Crystal record: ZrHf2S2Se4 (P-3m1)

ZrHf2S2Se4 was modelled from TiSn2S2Se4 (P-3m1; itself made from SnSe2 by substitution) by replacing Ti by Zr, then replacing Sn by Hf.

How was it computed?
The geometry is from r2SCAN+rVV10 (our DFT code, 500 eV cutoff) under symmetry constraints. Single-point runs followed with the hybrid HSE06 (VASP). Values from rVV10 (our DFT code) follow a separate relaxation.

Computing times, on virtual CPUs of a shared AMD EPYC server
Method | k-points | One run
r2SCAN+rVV10 (our DFT code) | 9×9×2 | 64 s on 1 CPU
r2SCAN+rVV10 (VASP) | 9×9×2 | not given
rVV10 (our DFT code) | 9×9×2 | 46 s on 1 CPU
r2SCAN (our DFT code) | 9×9×2 | 32 s on 1 CPU
HISS (our DFT code) | 5×5×1 | 71 s on 1 CPU
HSE06 (VASP) | 5×5×1 | not given
One run is the wall time to compute the 9-atom cell from scratch, at fixed geometry with those k-points, plus any analysis of its bands, orbitals and charges, which differs between methods.

The formation energy's elemental references include the S8 molecule.

Where are the atoms?
data_ZrHf2S2Se4
_symmetry_space_group_name_H-M 'P-3m1'
_symmetry_Int_Tables_number 164
_cell_length_a 3.723
_cell_length_b 3.723
_cell_length_c 18.292
_cell_angle_alpha 90
_cell_angle_beta 90
_cell_angle_gamma 120
loop_
_atom_site_label
_atom_site_fract_x
_atom_site_fract_y
_atom_site_fract_z
S1 0.6667 0.3333 0.2532
Zr1 0 0 0
Se1 0.3333 0.6667 0.0873
Se2 0.3333 0.6667 0.4153
Hf1 0 0 0.3282

What is known of its stability?
At 0 K, r2SCAN+rVV10 finds no imaginary vibration at the zone centre.

What does the calculation predict?
Band gap (eV): r2SCAN+rVV10 gives 0.59, HSE06 gives 0.96, rVV10 gives 0.31
Formation energy (eV/atom): r2SCAN+rVV10 gives −1.662, rVV10 gives −1.426
Volume per atom (Å³): r2SCAN+rVV10 gives 24.39, rVV10 gives 24.83
Bulk modulus (GPa): rVV10 gives 37

In r2SCAN+rVV10 the gap is indirect; the valence edge is mainly Se p; the conduction edge is mainly Zr d. The hybrid HISS in our DFT code disagrees on the band gap, giving 1.25 eV.